Relaxed structures: Hf2RhNiCu2Al2

One point defect at a time was put into Hf2RhNiCu2Al2: Ni vacancy; Hf-on-Ni antisite; Hf-on-Rh antisite. The perfect cell has 32 atoms. Its lattice was held, and the atoms relaxed.

A neutral Ni vacancy in Hf2RhNiCu2Al2 (P-4m2), 32-atom cell, relaxed in r2SCAN:
{"group": "I-4m2", "cell": {"a": 8.713, "c": 12.359}, "sites": [["Al", "8i", 0, 0.2526, 0.8758], ["Al", "8i", 0, 0.2546, 0.3737], ["Cu", "2c", 0, 0.5, 0.25], ["Cu", "2d", 0, 0.5, 0.75], ["Cu", "4e", 0, 0, 0.2486], ["Cu", "8g", 0.2485, 0.2485, 0], ["Hf", "8i", 0, 0.2415, 0.6169], ["Hf", "8i", 0, 0.2497, 0.1211], ["Ni", "2a", 0, 0, 0], ["Ni", "4f", 0, 0.5, 0.5029], ["Rh", "8h", 0.247, 0.253, 0.75]]}

A neutral Ni vacancy in Hf2RhNiCu2Al2 (P-4m2), 32-atom cell, relaxed in PBEsol:
{"group": "I-4m2", "cell": {"a": 8.679, "c": 12.317}, "sites": [["Al", "8i", 0, 0.2527, 0.8758], ["Al", "8i", 0, 0.2542, 0.3739], ["Cu", "2c", 0, 0.5, 0.25], ["Cu", "2d", 0, 0.5, 0.75], ["Cu", "4e", 0, 0, 0.2481], ["Cu", "8g", 0.2479, 0.2479, 0], ["Hf", "8i", 0, 0.2411, 0.6167], ["Hf", "8i", 0, 0.2499, 0.1213], ["Ni", "2a", 0, 0, 0], ["Ni", "4f", 0, 0.5, 0.5029], ["Rh", "8h", 0.2469, 0.2531, 0.75]]}

A neutral Hf-on-Ni antisite in Hf2RhNiCu2Al2 (P-4m2), 32-atom cell, relaxed in r2SCAN:
{"group": "I-4m2", "cell": {"a": 8.713, "c": 12.359}, "sites": [["Al", "8i", 0, 0.2443, 0.3781], ["Al", "8i", 0, 0.2594, 0.8725], ["Cu", "2c", 0, 0.5, 0.25], ["Cu", "2d", 0, 0.5, 0.75], ["Cu", "4e", 0, 0, 0.2409], ["Cu", "8g", 0.245, 0.245, 0], ["Hf", "2a", 0, 0, 0], ["Hf", "8i", 0, 0.2479, 0.6206], ["Hf", "8i", 0, 0.2651, 0.1253], ["Ni", "2b", 0, 0, 0.5], ["Ni", "4f", 0, 0.5, 0.5052], ["Rh", "8h", 0.2498, 0.2502, 0.75]]}

A neutral Hf-on-Ni antisite in Hf2RhNiCu2Al2 (P-4m2), 32-atom cell, relaxed in PBEsol:
{"group": "I-4m2", "cell": {"a": 8.679, "c": 12.317}, "sites": [["Al", "8i", 0, 0.2447, 0.3779], ["Al", "8i", 0, 0.2593, 0.8723], ["Cu", "2c", 0, 0.5, 0.25], ["Cu", "2d", 0, 0.5, 0.75], ["Cu", "4e", 0, 0, 0.2421], ["Cu", "8g", 0.2458, 0.2458, 0], ["Hf", "2a", 0, 0, 0], ["Hf", "8i", 0, 0.2482, 0.6207], ["Hf", "8i", 0, 0.2637, 0.1249], ["Ni", "2b", 0, 0, 0.5], ["Ni", "4f", 0, 0.5, 0.505], ["Rh", "8h", 0.2499, 0.2501, 0.75]]}

A neutral Hf-on-Rh antisite in Hf2RhNiCu2Al2 (P-4m2), 32-atom cell, relaxed in r2SCAN:
{"group": "I-4m2", "cell": {"a": 8.713, "c": 12.359}, "sites": [["Al", "8i", 0, 0.2443, 0.12], ["Al", "8i", 0, 0.2523, 0.6251], ["Cu", "2a", 0, 0, 0], ["Cu", "2b", 0, 0, 0.5], ["Cu", "4f", 0, 0.5, 0.0021], ["Cu", "8h", 0.2455, 0.2545, 0.25], ["Hf", "2c", 0, 0.5, 0.25], ["Hf", "8i", 0, 0.2438, 0.3848], ["Hf", "8i", 0, 0.25, 0.8782], ["Ni", "8g", 0.2482, 0.2482, 0], ["Rh", "2d", 0, 0.5, 0.75], ["Rh", "4e", 0, 0, 0.2515]]}

A neutral Hf-on-Rh antisite in Hf2RhNiCu2Al2 (P-4m2), 32-atom cell, relaxed in PBEsol:
{"group": "I-4m2", "cell": {"a": 8.679, "c": 12.317}, "sites": [["Al", "8i", 0, 0.244, 0.12], ["Al", "8i", 0, 0.252, 0.625], ["Cu", "2a", 0, 0, 0], ["Cu", "2b", 0, 0, 0.5], ["Cu", "4f", 0, 0.5, 0.0016], ["Cu", "8h", 0.2465, 0.2535, 0.25], ["Hf", "2c", 0, 0.5, 0.25], ["Hf", "8i", 0, 0.2445, 0.3842], ["Hf", "8i", 0, 0.2499, 0.8784], ["Ni", "8g", 0.2483, 0.2483, 0], ["Rh", "2d", 0, 0.5, 0.75], ["Rh", "4e", 0, 0, 0.2513]]}
